Relaxed structures: Al4NPSb2

In Al4NPSb2, every Al atom was replaced by B or In. Each began in the structure of Al4NPSb2, and the atoms and the lattice relaxed within its symmetry.

Al4NPSb2 (R3m), unstable to distortion according to a learned potential, relaxed in PBE (SIESTA):
{"group": "R3m", "cell": {"a": 3.978, "c": 39.727}, "sites": [["Al", "3a", 0, 0, 0.0111], ["Al", "3a", 0, 0, 0.2467], ["Al", "3a", 0, 0, 0.4817], ["Al", "3a", 0, 0, 0.7569], ["N", "3a", 0, 0, 0.4341], ["P", "3a", 0, 0, 0.6965], ["Sb", "3a", 0, 0, 0.1797], ["Sb", "3a", 0, 0, 0.9432]]}

B4NPSb2 (R3m), unstable to distortion according to a learned potential, relaxed in PBE (SIESTA):
{"group": "R3m", "cell": {"a": 3.424, "c": 33.096}, "sites": [["B", "3a", 0, 0, 0.0113], ["B", "3a", 0, 0, 0.2475], ["B", "3a", 0, 0, 0.4831], ["B", "3a", 0, 0, 0.7551], ["N", "3a", 0, 0, 0.4365], ["P", "3a", 0, 0, 0.6959], ["Sb", "3a", 0, 0, 0.1793], ["Sb", "3a", 0, 0, 0.9411]]}
